Relaxed structures: SnGe2Se2Te

A uniaxial stress strained SnGe2Se2Te along [11-20]. Positive strain is tensile. Indices refer to the conventional cell of the ordered crystal (P3m1). The atoms and the rest of the lattice relaxed, so that the only stress is the imposed one.

SnGe2Se2Te (P3m1), -0.75% uniaxial strain along [11-20], relaxed in PBE (GPAW):
{"group": "Cm", "cell": {"a": 7.197, "b": 4.116, "c": 10.743, "beta": 90.33}, "sites": [["Ge", "2a", 0.1664, 0.5, 0.328], ["Ge", "2a", 0.4987, 0.5, 0.0232], ["Se", "2a", 0.1674, 0.5, 0.8385], ["Se", "2a", 0.3339, 0, 0.144], ["Sn", "2a", 0.3329, 0, 0.6955], ["Te", "2a", 0.0007, 0, 0.4708]]}

SnGe2Se2Te (P3m1), +0.75% uniaxial strain along [11-20], relaxed in PBE (GPAW):
{"group": "Cm", "cell": {"a": 7.169, "b": 4.178, "c": 10.676, "beta": 90.31}, "sites": [["Ge", "2a", 0.3332, 0, 0.3279], ["Ge", "2a", 0.4988, 0.5, 0.0232], ["Se", "2a", 0.1672, 0.5, 0.1441], ["Se", "2a", 0.3339, 0, 0.8384], ["Sn", "2a", 0.1662, 0.5, 0.6953], ["Te", "2a", 0.0007, 0, 0.4711]]}

SnGe2Se2Te (P3m1), +1.5% uniaxial strain along [11-20], relaxed in PBE (GPAW):
{"group": "Cm", "cell": {"a": 7.155, "b": 4.209, "c": 10.646, "beta": 90.61}, "sites": [["Ge", "2a", 0.333, 0, 0.3279], ["Ge", "2a", 0.4977, 0.5, 0.0232], ["Se", "2a", 0.1677, 0.5, 0.1441], ["Se", "2a", 0.3344, 0, 0.8384], ["Sn", "2a", 0.1658, 0.5, 0.6953], ["Te", "2a", 0.0013, 0, 0.4712]]}

SnGe2Se2Te (P3m1), +1.5% uniaxial strain along [11-20], other dimensions held, relaxed in PBE (GPAW):
{"group": "Cm", "cell": {"a": 7.182, "b": 4.209, "c": 10.709, "beta": 90.0}, "sites": [["Ge", "2a", 0.0005, 0, 0.0239], ["Ge", "2a", 0.335, 0, 0.3287], ["Se", "2a", 0.1662, 0.5, 0.1435], ["Se", "2a", 0.3319, 0, 0.8375], ["Sn", "2a", 0.1664, 0.5, 0.6959], ["Te", "2a", 0.5, 0.5, 0.4707]]}
